Relaxed structures: ThS2

Films of ThS2 with (001) faces were cut to different thicknesses. Each has the bulk's composition, and bare surfaces. The in-plane lattice was held at the bulk's, and all atoms relaxed.

The (001) surface of ThS2 (Pnma), 17.1 Å film, relaxed in PBEsol:
24
Lattice="7.1916 0 0 0 4.2244 0 0 0 28.6803" pbc="T T F"
S 3.746 3.168 6.44
S 0.951 1.056 7.093
Th 5.324 1.056 7.181
S 6.245 3.168 8.634
Th 1.795 3.168 8.742
S 3.742 1.056 9.389
S 0.154 1.056 10.798
Th 5.384 3.168 11.254
S 2.538 3.168 11.512
S 4.556 1.056 12.83
Th 1.768 1.056 13.181
S 6.947 3.168 13.658
S 3.351 3.168 15.022
Th 5.364 1.056 15.5
S 0.96 1.056 15.851
S 6.134 3.168 17.168
Th 1.788 3.168 17.426
S 3.75 1.056 17.882
S 0.146 1.056 19.291
Th 5.391 3.168 19.938
S 2.649 3.168 20.047
Th 1.728 1.056 21.499
S 4.547 1.056 21.588
S 0.15 3.168 22.24
